Relaxed structures from a DFT study of Au on W's site in WSe2 (P63/mmc)

They can include metastable forms and reference structures, such as a clean host or a free molecule. Learned potentials proposed many of the starting structures, and made any amorphous part.

A periodic cell (AuSe36W17, charge -1), relaxed in r2SCAN+rVV10:
54
Lattice="9.9001 0 0 4.95 8.5737 0 0 0 13.1509" pbc="T T T"
Se 4.957 0.89 1.544
Se 1.832 0.92 1.642
Se 8.066 0.945 1.638
Se 3.311 3.841 1.629
Se 6.584 3.862 1.613
Se 8.298 6.643 1.573
Se 11.516 6.614 1.592
Se 4.96 6.716 1.641
Se 9.864 3.794 1.666
Au 9.884 1.276 3.283
W 3.458 1.942 3.29
W 6.426 1.975 3.288
W 4.952 4.797 3.287
W 8.206 4.822 3.288
W 11.57 4.776 3.293
W 6.742 7.558 3.286
W 9.9 7.575 3.288
W 13.087 7.557 3.285
Se 1.826 0.925 4.929
Se 8.072 0.952 4.926
Se 9.867 3.804 4.925
Se 4.961 6.718 4.933
Se 4.956 0.887 5.031
Se 3.314 3.842 4.952
Se 6.584 3.86 4.962
Se 8.296 6.645 5.002
Se 11.518 6.619 4.984
Se 3.299 1.904 8.205
Se 6.598 1.904 8.205
Se 9.898 1.903 8.198
Se 4.947 4.763 8.199
Se 8.25 4.756 8.195
Se 11.544 4.755 8.194
Se 6.597 7.615 8.203
Se 9.899 7.616 8.204
Se 13.196 7.616 8.202
W 1.653 0.956 9.863
W 4.954 0.954 9.865
W 8.256 0.954 9.863
W 3.301 3.817 9.863
W 6.604 3.818 9.863
W 9.903 3.813 9.862
W 4.953 6.67 9.864
W 8.254 6.663 9.862
W 11.555 6.662 9.863
Se 3.297 1.903 11.524
Se 6.599 1.903 11.524
Se 9.898 1.902 11.527
Se 4.946 4.762 11.527
Se 8.25 4.755 11.53
Se 11.543 4.755 11.53
Se 6.599 7.616 11.523
Se 9.899 7.611 11.522
Se 13.196 7.616 11.525

A periodic cell (AuSe36W17, charge -1, atomic moments summing to 1.7 μB), relaxed in r2SCAN+rVV10:
54
Lattice="9.9001 0 0 4.95 8.5737 0 0 0 13.1509" pbc="T T T"
Se 11.52 6.721 1.487
Se 1.722 0.885 1.591
Se 4.975 0.925 1.559
Se 4.978 6.638 1.615
Se 8.295 6.693 1.568
Se 8.227 0.821 1.674
Se 3.281 3.782 1.653
Se 6.638 3.801 1.652
Se 9.97 3.96 1.661
W 3.382 1.823 3.258
W 6.512 1.848 3.294
Au 9.39 2.207 3.348
W 4.955 4.748 3.281
W 8.261 4.904 3.297
W 11.618 4.969 3.29
W 13.127 7.431 3.287
W 6.658 7.546 3.254
W 9.93 7.626 3.28
Se 1.655 0.929 4.86
Se 3.282 3.768 4.899
Se 6.624 3.808 4.93
Se 4.992 6.646 4.934
Se 8.169 0.798 4.953
Se 4.937 0.928 4.996
Se 9.964 4.031 4.977
Se 8.27 6.73 4.987
Se 11.518 6.728 5.086
Se 3.305 1.897 8.194
Se 6.607 1.898 8.198
Se 9.911 1.899 8.196
Se 4.958 4.753 8.195
Se 8.256 4.758 8.199
Se 11.56 4.755 8.199
Se 6.606 7.617 8.194
Se 9.905 7.619 8.203
Se 13.212 7.615 8.2
W 1.666 0.95 9.861
W 4.961 0.957 9.861
W 8.267 0.954 9.859
W 3.316 3.805 9.86
W 6.613 3.808 9.859
W 9.914 3.81 9.859
W 4.969 6.664 9.859
W 8.258 6.669 9.86
W 11.565 6.668 9.859
Se 3.304 1.896 11.529
Se 6.61 1.898 11.523
Se 9.91 1.898 11.522
Se 4.959 4.753 11.525
Se 8.256 4.756 11.52
Se 11.56 4.756 11.519
Se 6.607 7.616 11.528
Se 9.907 7.616 11.518
Se 13.212 7.615 11.517

A periodic cell (AuSe36W17, charge +1), relaxed in r2SCAN+rVV10:
54
Lattice="9.9001 0 0 4.95 8.5737 0 0 0 13.1509" pbc="T T T"
Se 1.897 0.863 1.523
Se 4.961 0.876 1.454
Se 8.033 0.917 1.55
Se 8.321 6.607 1.576
Se 11.506 6.63 1.582
Se 4.951 6.682 1.613
Se 3.252 3.826 1.653
Se 6.638 3.846 1.653
Se 9.892 3.778 1.778
Au 9.905 1.391 3.082
W 3.515 1.869 3.248
W 6.725 7.575 3.231
W 13.097 7.589 3.246
W 6.384 1.907 3.252
W 4.948 4.76 3.279
W 11.545 4.85 3.339
W 9.913 7.632 3.287
W 8.204 4.864 3.387
Se 1.76 0.977 4.837
Se 8.164 1.014 4.833
Se 3.282 3.802 4.93
Se 4.956 6.726 4.886
Se 6.58 3.824 4.968
Se 11.548 6.712 5
Se 8.26 6.753 5.014
Se 4.961 0.901 5.069
Se 9.861 4.008 5.074
Se 3.297 1.914 8.192
Se 6.602 1.914 8.191
Se 9.9 1.911 8.187
Se 4.947 4.777 8.186
Se 8.246 4.771 8.187
Se 11.551 4.771 8.187
Se 6.596 7.632 8.19
Se 9.901 7.627 8.194
Se 13.2 7.632 8.188
W 4.955 0.966 9.849
W 3.305 3.827 9.849
W 6.601 3.828 9.849
W 9.904 3.822 9.846
W 8.252 6.678 9.848
W 11.557 6.677 9.85
W 1.651 0.966 9.854
W 8.257 0.966 9.852
W 4.953 6.682 9.851
Se 3.301 1.917 11.507
Se 6.599 1.917 11.507
Se 9.899 1.915 11.517
Se 4.948 4.773 11.513
Se 8.251 4.768 11.51
Se 11.547 4.767 11.512
Se 6.6 7.625 11.511
Se 9.901 7.623 11.504
Se 13.198 7.627 11.512

A periodic cell (AuSe36W17, charge +1, atomic moments summing to 1.6 μB), relaxed in r2SCAN+rVV10:
54
Lattice="9.9001 0 0 4.95 8.5737 0 0 0 13.1509" pbc="T T T"
Se 8.301 6.7 1.49
Se 1.753 0.828 1.622
Se 4.96 0.928 1.57
Se 3.298 3.813 1.648
Se 6.612 3.8 1.634
Se 9.846 3.963 1.621
Se 4.948 6.681 1.629
Se 11.525 6.691 1.564
Se 8.245 0.943 1.743
W 3.401 1.859 3.287
W 6.492 1.893 3.294
Au 10.365 2.171 3.28
W 4.973 4.777 3.288
W 11.56 4.883 3.285
W 8.152 4.965 3.286
W 6.723 7.43 3.287
W 13.134 7.527 3.287
W 9.88 7.61 3.288
Se 1.744 0.829 4.946
Se 8.232 0.94 4.851
Se 3.296 3.811 4.925
Se 6.613 3.804 4.945
Se 9.846 3.956 4.943
Se 4.947 6.68 4.945
Se 4.95 0.924 5.009
Se 11.527 6.689 5.01
Se 8.301 6.698 5.084
Se 3.302 1.908 8.2
Se 6.607 1.906 8.198
Se 9.903 1.907 8.198
Se 4.951 4.763 8.2
Se 8.252 4.762 8.204
Se 11.554 4.764 8.2
Se 6.6 7.623 8.205
Se 9.906 7.626 8.208
Se 13.203 7.626 8.199
W 1.656 0.962 9.863
W 4.96 0.964 9.861
W 8.259 0.96 9.862
W 3.307 3.816 9.862
W 6.606 3.814 9.863
W 9.91 3.814 9.862
W 4.954 6.674 9.862
W 8.257 6.674 9.862
W 11.563 6.674 9.863
Se 3.303 1.908 11.525
Se 6.606 1.905 11.526
Se 9.903 1.906 11.527
Se 4.951 4.763 11.525
Se 8.252 4.762 11.519
Se 11.554 4.763 11.524
Se 6.6 7.622 11.52
Se 9.907 7.624 11.516
Se 13.204 7.626 11.526

A periodic cell (AuSe36W17, charge -3), relaxed in r2SCAN+rVV10:
54
Lattice="9.9001 0 0 4.95 8.5737 0 0 0 13.1509" pbc="T T T"
Se 4.997 0.903 1.46
Se 1.863 0.917 1.638
Se 8.093 0.946 1.644
Se 6.628 3.848 1.641
Se 4.98 6.672 1.64
Se 8.317 6.678 1.573
Se 11.528 6.691 1.552
Se 3.273 3.811 1.672
Se 9.909 3.861 1.676
Au 9.918 1.226 3.282
W 3.542 1.852 3.291
W 6.398 1.915 3.292
W 4.959 4.771 3.292
W 8.276 4.871 3.29
W 11.535 4.903 3.298
W 6.743 7.53 3.291
W 13.102 7.517 3.289
W 9.924 7.656 3.29
Se 1.848 0.927 4.928
Se 8.103 0.953 4.92
Se 3.275 3.81 4.915
Se 6.634 3.846 4.934
Se 9.913 3.865 4.926
Se 4.98 6.676 4.943
Se 8.314 6.684 5.01
Se 11.531 6.702 5.031
Se 4.996 0.901 5.12
Se 3.299 1.921 8.206
Se 6.602 1.918 8.208
Se 9.901 1.924 8.208
Se 4.947 4.775 8.198
Se 8.248 4.774 8.195
Se 11.545 4.773 8.191
Se 6.596 7.625 8.203
Se 9.901 7.629 8.209
Se 13.198 7.632 8.203
W 1.659 0.963 9.868
W 4.954 0.973 9.87
W 8.255 0.97 9.87
W 3.299 3.833 9.871
W 6.604 3.83 9.871
W 9.904 3.842 9.871
W 4.953 6.683 9.872
W 8.249 6.677 9.871
W 11.558 6.673 9.87
Se 3.299 1.921 11.537
Se 6.601 1.919 11.538
Se 9.902 1.922 11.532
Se 4.947 4.777 11.545
Se 8.246 4.775 11.547
Se 11.545 4.775 11.549
Se 6.598 7.631 11.539
Se 9.901 7.631 11.533
Se 13.197 7.635 11.537

A periodic cell (AuSe36W17, charge -3, atomic moments summing to 1.7 μB), relaxed in r2SCAN+rVV10:
54
Lattice="9.9001 0 0 4.95 8.5737 0 0 0 13.1509" pbc="T T T"
Se 4.99 0.908 1.498
Se 11.53 6.728 1.51
Se 1.794 0.908 1.607
Se 8.116 0.868 1.591
Se 6.623 3.816 1.643
Se 9.944 3.943 1.64
Se 4.963 6.669 1.635
Se 8.286 6.682 1.588
Se 3.248 3.783 1.678
W 3.489 1.803 3.277
Au 9.679 1.821 3.292
W 6.453 1.862 3.286
W 4.943 4.755 3.284
W 8.252 4.852 3.295
W 11.556 4.976 3.288
W 13.101 7.507 3.286
W 6.667 7.567 3.274
W 9.943 7.653 3.284
Se 1.761 0.935 4.906
Se 3.248 3.78 4.888
Se 6.617 3.817 4.929
Se 4.967 6.672 4.931
Se 8.109 0.866 4.987
Se 9.937 3.983 4.977
Se 8.275 6.703 4.979
Se 4.982 0.91 5.066
Se 11.528 6.73 5.062
Se 3.301 1.904 8.189
Se 6.604 1.902 8.194
Se 9.908 1.909 8.197
Se 4.954 4.763 8.192
Se 8.252 4.765 8.186
Se 11.551 4.762 8.185
Se 6.601 7.622 8.188
Se 9.901 7.624 8.198
Se 13.203 7.626 8.188
W 1.665 0.951 9.859
W 4.956 0.964 9.863
W 8.259 0.96 9.859
W 3.305 3.814 9.859
W 6.61 3.813 9.859
W 9.907 3.827 9.859
W 4.959 6.675 9.86
W 8.25 6.67 9.86
W 11.562 6.668 9.856
Se 3.299 1.905 11.534
Se 6.606 1.903 11.532
Se 9.908 1.91 11.522
Se 4.954 4.764 11.527
Se 8.252 4.763 11.53
Se 11.552 4.764 11.53
Se 6.603 7.622 11.534
Se 9.904 7.619 11.521
Se 13.201 7.625 11.523

A periodic cell (AuSe36W17, charge -2, atomic moments summing to 0.9 μB), relaxed in r2SCAN+rVV10:
54
Lattice="9.9001 0 0 4.95 8.5737 0 0 0 13.1509" pbc="T T T"
Se 4.971 0.889 1.503
Se 1.843 0.915 1.631
Se 8.077 0.947 1.644
Se 3.278 3.824 1.648
Se 6.587 3.851 1.623
Se 8.296 6.649 1.577
Se 4.958 6.691 1.64
Se 11.514 6.651 1.567
Se 9.88 3.821 1.666
Au 9.894 1.248 3.28
W 3.491 1.897 3.288
W 6.404 1.943 3.29
W 4.939 4.78 3.288
W 8.222 4.827 3.288
W 11.535 4.844 3.293
W 6.732 7.543 3.286
W 13.084 7.535 3.286
W 9.905 7.607 3.287
Se 1.829 0.923 4.929
Se 8.082 0.957 4.922
Se 3.28 3.823 4.931
Se 9.884 3.83 4.925
Se 4.958 6.693 4.935
Se 6.589 3.851 4.95
Se 8.294 6.652 4.998
Se 11.517 6.66 5.009
Se 4.965 0.885 5.071
Se 3.299 1.905 8.203
Se 6.599 1.903 8.204
Se 9.898 1.906 8.198
Se 4.946 4.763 8.195
Se 8.249 4.757 8.192
Se 11.543 4.757 8.19
Se 6.596 7.614 8.201
Se 9.899 7.615 8.203
Se 13.197 7.617 8.199
W 1.654 0.954 9.863
W 4.954 0.955 9.865
W 8.257 0.955 9.864
W 3.3 3.818 9.864
W 6.603 3.817 9.864
W 9.902 3.818 9.864
W 4.952 6.669 9.864
W 8.252 6.662 9.863
W 11.555 6.661 9.864
Se 3.297 1.904 11.527
Se 6.6 1.903 11.527
Se 9.9 1.904 11.528
Se 4.946 4.762 11.533
Se 8.248 4.756 11.535
Se 11.543 4.757 11.536
Se 6.598 7.616 11.526
Se 9.899 7.612 11.525
Se 13.196 7.618 11.528

A periodic cell (AuSe36W17, charge -2, atomic moments summing to 2.5 μB), relaxed in r2SCAN+rVV10:
54
Lattice="9.9001 0 0 4.95 8.5737 0 0 0 13.1509" pbc="T T T"
Se 4.965 0.895 1.506
Se 1.854 0.901 1.583
Se 8.064 0.949 1.595
Se 6.597 3.832 1.635
Se 8.292 6.658 1.585
Se 11.53 6.676 1.578
Se 3.261 3.798 1.664
Se 9.889 3.841 1.655
Se 4.953 6.696 1.657
Au 9.9 1.288 3.282
W 3.482 1.838 3.288
W 6.409 1.898 3.285
W 4.937 4.763 3.286
W 8.225 4.832 3.29
W 11.522 4.857 3.288
W 6.719 7.572 3.287
W 9.911 7.626 3.288
W 13.097 7.585 3.289
Se 3.261 3.8 4.91
Se 6.596 3.831 4.937
Se 9.888 3.847 4.929
Se 4.954 6.696 4.919
Se 1.85 0.903 4.989
Se 8.067 0.948 4.979
Se 8.29 6.662 4.991
Se 11.529 6.673 4.999
Se 4.97 0.895 5.069
Se 3.297 1.899 8.199
Se 6.6 1.901 8.202
Se 9.899 1.904 8.201
Se 4.946 4.761 8.2
Se 8.25 4.757 8.194
Se 11.546 4.756 8.192
Se 6.597 7.617 8.197
Se 9.896 7.618 8.204
Se 13.194 7.62 8.194
W 1.656 0.95 9.863
W 4.952 0.959 9.866
W 8.255 0.95 9.864
W 3.3 3.809 9.863
W 6.604 3.814 9.864
W 9.904 3.818 9.863
W 4.95 6.674 9.863
W 8.248 6.665 9.863
W 11.558 6.663 9.862
Se 3.294 1.899 11.532
Se 6.601 1.901 11.53
Se 9.899 1.904 11.527
Se 4.946 4.761 11.527
Se 8.249 4.756 11.531
Se 11.547 4.756 11.532
Se 6.598 7.616 11.531
Se 9.899 7.613 11.522
Se 13.194 7.618 11.529

A periodic cell (AuSe36W17, atomic moments summing to 0.9 μB), relaxed in r2SCAN+rVV10:
54
Lattice="9.9001 0 0 4.95 8.5737 0 0 0 13.1509" pbc="T T T"
Se 1.908 0.871 1.538
Se 4.96 0.882 1.488
Se 8.011 0.914 1.556
Se 6.609 3.868 1.635
Se 8.321 6.608 1.586
Se 11.501 6.615 1.588
Se 4.956 6.698 1.614
Se 3.273 3.843 1.652
Se 9.887 3.731 1.797
Au 9.901 1.344 3.094
W 6.726 7.579 3.238
W 13.094 7.583 3.248
W 3.492 1.909 3.26
W 6.403 1.948 3.261
W 4.944 4.79 3.283
W 11.552 4.832 3.346
W 9.912 7.617 3.289
W 8.201 4.833 3.361
Se 1.766 0.984 4.841
Se 8.157 1.021 4.83
Se 3.306 3.822 4.942
Se 4.959 6.741 4.896
Se 4.964 0.899 5.047
Se 6.566 3.842 4.97
Se 8.269 6.72 5.001
Se 11.543 6.705 5
Se 9.872 3.954 5.054
Se 3.298 1.914 8.19
Se 6.601 1.915 8.19
Se 9.899 1.913 8.187
Se 4.947 4.777 8.184
Se 8.248 4.771 8.181
Se 11.548 4.77 8.18
Se 6.597 7.631 8.189
Se 9.9 7.629 8.189
Se 13.199 7.632 8.188
W 4.956 0.967 9.848
W 3.304 3.829 9.846
W 6.604 3.83 9.847
W 9.905 3.825 9.843
W 4.954 6.684 9.849
W 8.255 6.678 9.845
W 11.557 6.678 9.846
W 1.654 0.968 9.851
W 8.258 0.968 9.851
Se 3.3 1.917 11.506
Se 6.598 1.917 11.506
Se 9.899 1.916 11.511
Se 4.947 4.774 11.509
Se 8.251 4.768 11.508
Se 11.546 4.768 11.508
Se 6.601 7.626 11.508
Se 9.9 7.623 11.502
Se 13.196 7.628 11.509

A periodic cell (AuSe36W17, atomic moments summing to 2.6 μB), relaxed in r2SCAN+rVV10:
54
Lattice="9.9001 0 0 4.95 8.5737 0 0 0 13.1509" pbc="T T T"
Se 4.966 0.898 1.539
Se 1.821 0.882 1.575
Se 8.102 0.924 1.585
Se 6.607 3.829 1.647
Se 11.518 6.646 1.587
Se 4.949 6.663 1.628
Se 8.288 6.652 1.585
Se 3.263 3.808 1.663
Se 9.877 3.839 1.675
Au 9.897 1.33 3.219
W 3.425 1.86 3.281
W 6.47 1.9 3.283
W 4.941 4.767 3.292
W 8.252 4.837 3.312
W 11.515 4.838 3.325
W 6.692 7.547 3.276
W 9.906 7.613 3.293
W 13.118 7.56 3.276
Se 1.767 0.918 4.936
Se 8.15 0.965 4.931
Se 3.279 3.8 4.937
Se 6.6 3.82 4.945
Se 4.949 6.679 4.933
Se 4.961 0.904 5.03
Se 9.885 3.919 5.004
Se 8.272 6.685 5.001
Se 11.541 6.696 5.005
Se 3.297 1.901 8.203
Se 6.6 1.902 8.204
Se 9.899 1.902 8.2
Se 4.947 4.76 8.199
Se 8.248 4.757 8.199
Se 11.546 4.757 8.197
Se 6.596 7.615 8.203
Se 9.898 7.615 8.206
Se 13.2 7.617 8.201
W 1.651 0.953 9.864
W 4.952 0.953 9.863
W 8.256 0.953 9.864
W 3.301 3.813 9.863
W 6.602 3.814 9.864
W 9.902 3.811 9.863
W 4.951 6.667 9.865
W 8.251 6.664 9.864
W 11.555 6.664 9.863
Se 3.298 1.903 11.523
Se 6.599 1.902 11.523
Se 9.899 1.902 11.529
Se 4.946 4.758 11.528
Se 8.249 4.756 11.528
Se 11.546 4.757 11.527
Se 6.598 7.614 11.524
Se 9.899 7.613 11.521
Se 13.197 7.615 11.526

A periodic cell (AuSe36W17, charge +1), relaxed in r2SCAN+rVV10:
54
Lattice="9.9001 0 0 4.95 8.5737 0 0 0 13.1509" pbc="T T T"
Se 4.962 0.884 1.477
Se 1.876 0.88 1.566
Se 8.062 0.942 1.594
Se 8.315 6.63 1.575
Se 4.953 6.698 1.635
Se 11.518 6.655 1.587
Se 3.264 3.827 1.657
Se 6.63 3.846 1.655
Se 9.894 3.828 1.725
Au 9.904 1.402 3.167
W 3.514 1.873 3.269
W 6.392 1.912 3.275
W 4.951 4.768 3.29
W 11.543 4.854 3.318
W 6.733 7.571 3.258
W 9.911 7.63 3.294
W 13.099 7.594 3.271
W 8.203 4.868 3.366
Se 1.79 0.96 4.883
Se 8.14 0.998 4.883
Se 3.276 3.809 4.93
Se 4.958 6.724 4.909
Se 6.59 3.832 4.97
Se 9.863 3.977 5.039
Se 8.273 6.732 5.026
Se 11.538 6.693 5.004
Se 4.961 0.898 5.08
Se 3.298 1.915 8.201
Se 6.601 1.915 8.2
Se 9.9 1.913 8.195
Se 4.947 4.777 8.195
Se 8.247 4.772 8.196
Se 11.55 4.77 8.196
Se 6.597 7.631 8.199
Se 9.901 7.628 8.203
Se 13.199 7.631 8.196
W 1.651 0.966 9.861
W 4.954 0.967 9.859
W 8.257 0.966 9.86
W 3.304 3.827 9.858
W 6.601 3.828 9.858
W 9.904 3.823 9.856
W 4.952 6.683 9.859
W 8.251 6.678 9.858
W 11.557 6.677 9.859
Se 3.3 1.917 11.517
Se 6.599 1.917 11.517
Se 9.899 1.915 11.525
Se 4.948 4.774 11.522
Se 8.25 4.769 11.519
Se 11.547 4.768 11.522
Se 6.599 7.626 11.52
Se 9.901 7.624 11.513
Se 13.198 7.629 11.521

A periodic cell (AuSe36W17, charge +1), relaxed in r2SCAN+rVV10:
54
Lattice="9.9001 0 0 4.95 8.5737 0 0 0 13.1509" pbc="T T T"
Se 8.296 6.702 1.499
Se 1.75 0.828 1.613
Se 4.98 0.943 1.593
Se 6.605 3.796 1.632
Se 9.846 3.977 1.608
Se 4.94 6.667 1.626
Se 11.55 6.702 1.588
Se 8.238 0.934 1.662
Se 3.281 3.801 1.651
W 3.372 1.833 3.285
W 6.553 1.893 3.294
Au 10.395 2.194 3.277
W 4.964 4.767 3.288
W 11.523 4.87 3.284
W 8.14 4.953 3.287
W 6.697 7.429 3.286
W 9.891 7.62 3.288
W 13.172 7.569 3.29
Se 8.222 0.926 4.934
Se 3.279 3.799 4.92
Se 6.605 3.799 4.947
Se 4.941 6.665 4.95
Se 1.739 0.831 4.951
Se 4.971 0.941 4.984
Se 9.846 3.97 4.955
Se 11.548 6.697 4.986
Se 8.295 6.702 5.074
Se 3.302 1.906 8.2
Se 6.604 1.906 8.199
Se 9.903 1.907 8.198
Se 4.949 4.762 8.201
Se 8.251 4.762 8.205
Se 11.553 4.764 8.199
Se 6.6 7.623 8.206
Se 9.906 7.626 8.207
Se 13.204 7.624 8.2
W 1.657 0.961 9.864
W 4.959 0.964 9.862
W 8.259 0.959 9.862
W 3.306 3.815 9.862
W 6.604 3.813 9.863
W 9.909 3.815 9.861
W 4.953 6.672 9.862
W 8.258 6.675 9.862
W 11.562 6.673 9.863
Se 3.303 1.906 11.526
Se 6.605 1.905 11.525
Se 9.903 1.907 11.527
Se 4.949 4.762 11.524
Se 8.252 4.763 11.519
Se 11.553 4.764 11.525
Se 6.6 7.622 11.52
Se 9.908 7.624 11.518
Se 13.203 7.623 11.526

A periodic cell (AuSe36W17, atomic moments summing to 0.9 μB), relaxed in r2SCAN+rVV10:
54
Lattice="9.9001 0 0 4.95 8.5737 0 0 0 13.1509" pbc="T T T"
Se 5 0.871 1.53
Se 1.9 0.884 1.622
Se 6.629 3.845 1.644
Se 8.344 6.623 1.592
Se 11.557 6.621 1.616
Se 8.106 0.942 1.651
Se 3.321 3.818 1.671
Se 9.914 3.791 1.716
Se 4.99 6.7 1.66
Au 9.945 1.32 3.261
W 3.525 1.892 3.301
W 6.447 1.934 3.301
W 4.985 4.774 3.308
W 8.23 4.821 3.336
W 11.585 4.798 3.332
W 6.775 7.552 3.292
W 9.942 7.591 3.31
W 13.134 7.573 3.303
Se 1.861 0.917 4.929
Se 8.15 0.975 4.932
Se 4.996 6.71 4.942
Se 3.334 3.81 4.959
Se 6.616 3.835 4.984
Se 9.905 3.876 5.003
Se 11.566 6.649 5.012
Se 8.325 6.664 5.03
Se 5 0.874 5.076
Se 3.306 1.908 8.229
Se 6.606 1.909 8.229
Se 9.906 1.907 8.224
Se 4.954 4.769 8.224
Se 8.256 4.763 8.222
Se 11.554 4.762 8.22
Se 6.605 7.621 8.227
Se 9.907 7.621 8.229
Se 13.205 7.623 8.225
W 1.661 0.96 9.887
W 4.962 0.959 9.888
W 8.265 0.96 9.887
W 3.311 3.821 9.886
W 6.611 3.823 9.886
W 9.912 3.818 9.884
W 4.96 6.677 9.887
W 8.261 6.671 9.885
W 11.564 6.67 9.886
Se 3.305 1.908 11.545
Se 6.607 1.908 11.544
Se 9.906 1.908 11.548
Se 4.953 4.767 11.548
Se 8.258 4.761 11.548
Se 11.553 4.76 11.549
Se 6.606 7.62 11.546
Se 9.908 7.616 11.542
Se 13.203 7.622 11.547

A periodic cell (AuSe36W17, charge -1), relaxed in r2SCAN+rVV10:
54
Lattice="9.9001 0 0 4.95 8.5737 0 0 0 13.1509" pbc="T T T"
Se 4.929 0.916 1.534
Se 1.86 0.917 1.589
Se 7.984 0.931 1.572
Se 3.284 3.875 1.647
Se 6.584 3.893 1.635
Se 8.296 6.643 1.588
Se 11.481 6.608 1.616
Se 4.94 6.728 1.628
Se 9.852 3.743 1.783
Au 9.857 1.302 3.156
W 3.444 1.969 3.287
W 6.402 1.99 3.281
W 4.934 4.824 3.297
W 11.558 4.796 3.348
W 8.198 4.855 3.339
W 6.717 7.59 3.263
W 9.876 7.615 3.299
W 13.073 7.589 3.268
Se 1.748 1.004 4.867
Se 8.102 1.014 4.87
Se 4.943 6.762 4.921
Se 4.938 0.922 5.036
Se 3.313 3.865 4.975
Se 6.563 3.874 4.971
Se 9.851 3.91 5.033
Se 8.257 6.712 5.013
Se 11.513 6.68 4.993
Se 3.286 1.914 8.207
Se 6.588 1.915 8.207
Se 9.886 1.913 8.202
Se 4.936 4.776 8.201
Se 8.238 4.768 8.197
Se 11.535 4.767 8.194
Se 6.586 7.628 8.207
Se 9.889 7.628 8.205
Se 13.186 7.628 8.205
W 1.641 0.967 9.867
W 4.943 0.966 9.867
W 8.245 0.965 9.868
W 3.291 3.828 9.865
W 6.593 3.829 9.866
W 9.893 3.824 9.862
W 4.942 6.682 9.867
W 8.243 6.675 9.864
W 11.544 6.674 9.864
Se 3.287 1.915 11.526
Se 6.587 1.915 11.526
Se 9.886 1.914 11.53
Se 4.936 4.772 11.53
Se 8.24 4.766 11.53
Se 11.533 4.766 11.529
Se 6.589 7.626 11.527
Se 9.888 7.622 11.523
Se 13.184 7.627 11.529

A periodic cell (AuSe36W17, charge -2, atomic moments summing to 0.9 μB), relaxed in r2SCAN+rVV10:
54
Lattice="9.9001 0 0 4.95 8.5737 0 0 0 13.1509" pbc="T T T"
Se 5.01 0.882 1.448
Se 1.918 0.865 1.525
Se 11.532 6.643 1.52
Se 8.073 0.907 1.559
Se 6.628 3.847 1.616
Se 8.343 6.605 1.574
Se 4.983 6.662 1.601
Se 3.269 3.808 1.654
Se 9.934 3.757 1.754
Au 9.933 1.272 3.13
W 3.54 1.85 3.249
W 6.75 7.542 3.233
W 13.099 7.524 3.24
W 6.427 1.924 3.257
W 4.961 4.765 3.268
W 8.252 4.807 3.321
W 11.539 4.906 3.311
W 9.96 7.622 3.268
Se 1.802 0.957 4.848
Se 8.18 0.991 4.84
Se 3.285 3.791 4.895
Se 6.601 3.833 4.943
Se 4.984 6.696 4.892
Se 9.918 3.921 5.016
Se 8.302 6.689 4.97
Se 11.566 6.72 5.024
Se 5.005 0.889 5.059
Se 3.298 1.912 8.17
Se 6.603 1.912 8.172
Se 9.9 1.912 8.166
Se 4.947 4.771 8.163
Se 8.247 4.766 8.161
Se 11.548 4.766 8.159
Se 6.597 7.624 8.169
Se 9.899 7.623 8.173
Se 13.201 7.628 8.167
W 1.653 0.96 9.834
W 4.955 0.962 9.833
W 8.257 0.963 9.835
W 3.301 3.825 9.833
W 6.601 3.823 9.834
W 9.903 3.823 9.831
W 4.952 6.676 9.835
W 8.249 6.67 9.833
W 11.556 6.669 9.831
Se 3.3 1.913 11.495
Se 6.602 1.913 11.497
Se 9.902 1.913 11.501
Se 4.947 4.769 11.504
Se 8.25 4.764 11.503
Se 11.545 4.766 11.503
Se 6.6 7.623 11.498
Se 9.9 7.62 11.492
Se 13.198 7.625 11.498

A periodic cell (AuSe36W17, charge -3), relaxed in r2SCAN+rVV10:
54
Lattice="9.9001 0 0 4.95 8.5737 0 0 0 13.1509" pbc="T T T"
Se 4.988 0.925 1.447
Se 1.893 0.908 1.57
Se 8.052 0.934 1.567
Se 6.638 3.872 1.649
Se 4.976 6.678 1.618
Se 8.325 6.667 1.584
Se 11.518 6.682 1.557
Se 3.257 3.834 1.683
Se 9.916 3.818 1.771
Au 9.912 1.276 3.17
W 3.539 1.865 3.282
W 6.398 1.928 3.278
W 4.957 4.792 3.292
W 8.277 4.89 3.332
W 11.533 4.93 3.337
W 13.106 7.542 3.265
W 6.73 7.558 3.263
W 9.928 7.682 3.291
Se 1.789 0.993 4.876
Se 8.157 1.01 4.87
Se 3.28 3.823 4.927
Se 6.621 3.856 4.943
Se 4.975 6.71 4.928
Se 9.91 3.955 5.03
Se 8.289 6.74 5.01
Se 11.55 6.761 5.036
Se 4.999 0.931 5.111
Se 3.296 1.914 8.199
Se 6.604 1.913 8.203
Se 9.901 1.915 8.201
Se 4.947 4.769 8.194
Se 8.246 4.769 8.193
Se 11.549 4.767 8.187
Se 6.595 7.621 8.196
Se 9.901 7.624 8.206
Se 13.2 7.627 8.198
W 1.656 0.954 9.866
W 4.952 0.968 9.865
W 8.255 0.961 9.868
W 3.299 3.825 9.867
W 6.601 3.823 9.869
W 9.905 3.833 9.865
W 4.952 6.676 9.869
W 8.244 6.672 9.867
W 11.557 6.665 9.866
Se 3.299 1.915 11.532
Se 6.601 1.913 11.534
Se 9.903 1.915 11.532
Se 4.947 4.771 11.544
Se 8.248 4.768 11.54
Se 11.547 4.768 11.543
Se 6.599 7.623 11.539
Se 9.9 7.626 11.527
Se 13.197 7.628 11.535
